Relaxed structures: GaAl3P2As2

In GaAl3P2As2, one As atom in 8 was replaced by Ge, Sn or Sb. All runs used one cell of 32 atoms, in which the atoms and the lattice relaxed.

Ge substituting for As in GaAl3P2As2 (Amm2), 1 in 8, relaxed in r2SCAN (VASP):
32
Lattice="-7.8232 0 0 3.9116 -7.884 -0.003 0 0.0042 11.2401" pbc="T T T"
Ga 0 -7.873 0.018
Al -3.912 -3.955 0.032
Al 0 -3.943 0.048
Ga 0 0 0.036
P -1.949 -7.876 1.391
P 1.949 -7.876 1.391
P -1.964 -3.961 1.393
P 1.964 -3.961 1.393
Al -5.891 -1.978 2.705
Al -1.932 -1.978 2.705
Al -1.954 -5.916 2.769
Al 1.954 -5.916 2.769
As -3.912 -5.91 4.223
As 0 -5.924 4.223
As -3.912 -1.962 4.221
Ge 0 -1.951 4.259
Al -3.912 -7.872 5.694
Al 0 -7.876 5.679
Ga -3.912 -3.941 5.672
Ga 0 -3.916 5.655
P -1.947 -7.872 7.046
P 1.947 -7.872 7.046
P -1.958 -3.948 7.039
P 1.958 -3.948 7.039
Al -1.954 -5.91 8.385
Al 1.954 -5.91 8.385
Al -5.867 -1.969 8.377
Al -1.956 -1.969 8.377
As -3.912 -5.913 9.829
As 0 -5.89 9.832
As -3.912 -1.975 9.837
As 0 -1.975 9.837

Ge substituting for As in GaAl3P2As2 (Amm2), 1 in 8, relaxed in PBEsol (VASP):
32
Lattice="-7.8145 0 0 3.9073 -7.8827 -0.0029 0 0.004 11.2404" pbc="T T T"
Ga 0 -7.872 0.019
Al -3.907 -3.955 0.032
Ga 0 0 0.041
Al 0 -3.942 0.052
P -1.945 -7.875 1.387
P 1.945 -7.875 1.387
P -1.963 -3.962 1.396
P 1.963 -3.962 1.396
Al -5.889 -1.977 2.703
Al -1.925 -1.977 2.703
Al -1.952 -5.918 2.767
Al 1.952 -5.918 2.767
As -3.907 -5.906 4.227
As 0 -5.918 4.228
As -3.907 -1.964 4.219
Ge 0 -1.952 4.264
Al -3.907 -7.87 5.696
Al 0 -7.876 5.679
Ga -3.907 -3.937 5.672
Ga 0 -3.914 5.658
P -1.945 -7.871 7.047
P 1.945 -7.871 7.047
P -1.955 -3.947 7.033
P 1.955 -3.947 7.033
Al -1.952 -5.907 8.382
Al 1.952 -5.907 8.382
Al -5.861 -1.971 8.373
Al -1.954 -1.971 8.373
As -3.907 -5.917 9.832
As 0 -5.89 9.835
As -3.907 -1.972 9.84
As 0 -1.972 9.841

Sn substituting for As in GaAl3P2As2 (Amm2), 1 in 8, spin-polarized, relaxed in r2SCAN (VASP):
32
Lattice="-7.8512 0 0 3.9256 -7.9066 -0.0033 0 0.0047 11.327" pbc="T T T"
Ga 0 -0.007 0.04
Al 0 -3.946 0.053
P -1.936 -7.88 1.373
P 1.936 -7.88 1.373
P -5.861 -3.996 1.376
P -1.99 -3.996 1.376
Al -5.81 -1.985 2.633
Al -2.041 -1.985 2.633
Al -1.961 -5.937 2.791
Al 1.961 -5.937 2.791
As 0 -5.953 4.255
As -3.926 -5.917 4.256
As -3.926 -1.965 4.25
Sn 0 -1.954 4.277
Al 0 -7.9 5.72
Ga -3.926 -3.949 5.711
Al -3.926 -7.798 5.839
Ga 0 -4.017 5.8
P -1.93 -7.884 7.129
P 1.93 -7.884 7.129
P -5.863 -3.971 7.122
P -1.988 -3.971 7.122
Al -1.961 -5.926 8.472
Al 1.961 -5.926 8.472
Al -5.885 -1.976 8.455
Al -1.966 -1.976 8.455
As -3.926 -5.958 9.9
As 0 -5.873 9.902
As -3.926 -1.978 9.916
As 0 -1.98 9.915
Ga 0 -7.86 11.307
Al -3.926 -3.988 11.323

Sn substituting for As in GaAl3P2As2 (Amm2), 1 in 8, spin-polarized, relaxed in PBEsol (VASP):
32
Lattice="-7.8432 0 0 3.9216 -7.9017 -0.0034 0 0.0048 11.3248" pbc="T T T"
Ga 0 -0.008 0.048
Al 0 -3.942 0.062
P -1.932 -7.875 1.369
P 1.932 -7.875 1.369
P -5.852 -3.997 1.378
P -1.991 -3.997 1.378
Al -5.805 -1.984 2.632
Al -2.038 -1.984 2.632
Al -1.959 -5.937 2.79
Al 1.959 -5.937 2.79
As -3.922 -1.967 4.25
As -3.922 -5.913 4.261
As 0 -5.941 4.258
Sn 0 -1.948 4.274
Al 0 -7.896 5.716
Ga -3.922 -3.944 5.71
Al -3.922 -7.794 5.843
Ga 0 -4.009 5.798
P -1.925 -7.88 7.128
P 1.925 -7.88 7.128
P -5.857 -3.967 7.112
P -1.987 -3.967 7.112
Al -1.958 -5.92 8.466
Al 1.958 -5.92 8.466
Al -5.879 -1.977 8.45
Al -1.964 -1.977 8.45
As -3.922 -5.963 9.899
As 0 -5.866 9.903
As -3.922 -1.973 9.918
As 0 -1.976 9.918
Ga 0 -7.853 11.305
Al -3.922 -3.988 11.319

Sb substituting for As in GaAl3P2As2 (Amm2), 1 in 8, relaxed in r2SCAN (VASP):
32
Lattice="-7.9245 0 0 3.9622 -7.9181 -0.0009 0 0.0012 11.1967" pbc="T T T"
Ga 0 -7.89 0.004
Al -3.962 -3.985 0.016
Ga 0 -0.008 0.049
Al 0 -3.95 0.058
P -1.961 -7.901 1.374
P 1.961 -7.901 1.374
P -5.923 -3.982 1.372
P -2.001 -3.982 1.372
Al -5.846 -1.984 2.664
Al -2.079 -1.984 2.664
Al -1.981 -5.94 2.754
Al 1.981 -5.94 2.754
As 0 -5.972 4.197
As -3.962 -5.919 4.197
As -3.962 -1.971 4.198
Sb 0 -1.971 4.2
Ga -3.962 -3.949 5.638
Al -3.962 -0.007 5.648
Al -3.962 -7.807 5.743
Ga 0 -4.054 5.721
P -1.959 -7.902 7.029
P 1.959 -7.902 7.029
P -5.924 -3.973 7.028
P -2 -3.973 7.028
Al -1.98 -5.938 8.373
Al 1.98 -5.938 8.373
Al -5.944 -1.979 8.356
Al -1.98 -1.979 8.356
As -3.962 -5.96 9.791
As 0 -5.899 9.792
As -3.962 -1.984 9.793
As 0 -1.985 9.797

Sb substituting for As in GaAl3P2As2 (Amm2), 1 in 8, relaxed in PBEsol (VASP):
32
Lattice="-7.9212 0 0 3.9606 -7.916 -0.0006 0 0.0008 11.1899" pbc="T T T"
Ga 0 -7.886 0.006
Al -3.961 -3.985 0.016
Al 0 -3.947 0.064
Ga 0 -0.009 0.052
P -1.959 -7.899 1.368
P 1.959 -7.899 1.368
P -5.92 -3.983 1.373
P -2.001 -3.983 1.373
Al -5.843 -1.983 2.66
Al -2.078 -1.983 2.66
Al -1.98 -5.94 2.751
Al 1.98 -5.94 2.751
As 0 -5.965 4.197
As -3.961 -5.916 4.198
As -3.961 -1.973 4.198
Sb 0 -1.971 4.198
Ga -3.961 -3.948 5.635
Al -3.961 -0.007 5.646
Al -3.961 -7.806 5.745
Ga 0 -4.051 5.72
P -1.956 -7.902 7.026
P 1.956 -7.902 7.026
P -5.921 -3.972 7.017
P -2 -3.972 7.017
Al -5.941 -1.98 8.348
Al -1.98 -1.98 8.348
Al -1.979 -5.935 8.365
Al 1.979 -5.935 8.365
As -3.961 -5.964 9.787
As 0 -5.897 9.788
As -3.961 -1.981 9.79
As 0 -1.983 9.794
